WHfSi (I4mm)

WHfSi was modelled from WGeSi (I4mm; itself made from WSi2 by substitution) by replacing Ge by Hf.

Method
Structure relaxed by r2SCAN in our DFT code. Relaxed separately: PBEsol (our DFT code).

Computing times, on virtual CPUs of a shared Intel Xeon (Granite Rapids) server
Method | k-points | One run
r2SCAN (our DFT code) | 10×10×10 | 85 s on 1 CPU
r2SCAN (VASP) | 10×10×10 | not given
PBEsol (our DFT code) | 10×10×10 | 32 s on 1 CPU
rSCAN (VASP) | 10×10×10 | not given
One run is the wall time to compute the 3-atom cell from scratch, at fixed geometry with those k-points, plus any analysis of its bands, orbitals and charges, which differs between methods.

The plasma energy is the unscreened one, from the bands' slopes on the Fermi surface, which was sampled on a fine grid of its own, and not on the k-mesh. It is not the plasmon's energy, which is shifted by transitions between bands. Among metals that have been measured, Drude fits to optical data mostly come within 10% of such values for simple and noble metals. They are up to about 40% lower for transition metals and their compounds, and lower still for strongly correlated ones. The mean over directions is a root mean square. Spin-orbit coupling can matter with Hf and W: in tests on metals with 5d elements, it lowered the plasma energy by 5% typically and 17% at most. The product ρλ of resistivity and mean free path follows from the Fermi surface alone, which was sampled on a fine grid of its own, and not on the k-mesh. It assumes one mean free path λ for all electrons, and gives neither ρ nor λ by itself. The smaller it is, the less resistivity a thin film's or wire's surfaces add. As a guide to real films it is rough: among metals that have been measured, fits to resistivity against thickness match it for some, and are larger for most, at times tenfold. The mean over directions is a harmonic one. Spin-orbit coupling can matter with Hf and W: in tests on W and Pt, it raised ρλ by 10 to 25%.

Properties
Property | Method and value
Formation energy (eV/atom) | r2SCAN gives −0.210, PBEsol gives −0.262
Volume per atom (Å³) | r2SCAN gives 16.67, PBEsol gives 16.41
Drude plasma energy (mean over directions), in eV | r2SCAN gives 3.63, PBEsol gives 3.76
Resistivity times mean free path, ρλ (mean over directions), in 10⁻¹⁶ Ω m² | r2SCAN gives 21.0, PBEsol gives 17.8

It has no band gap in r2SCAN, and the states at the Fermi level are mainly W d and Hf d.

Stability
At 0 K, the machine-learned potential MACE-MPA-0 finds no imaginary vibration in a supercell of 24 atoms.

Structure
{"space_group": "I4mm (No. 107)", "abc_angstrom": [3.332, 3.332, 9.011], "angles": [90, 90, 90], "sites": [["Si", "2a", 0, 0, 0.6474], ["Hf", "2a", 0, 0, 0.334], ["W", "2a", 0, 0, 0.0186]]}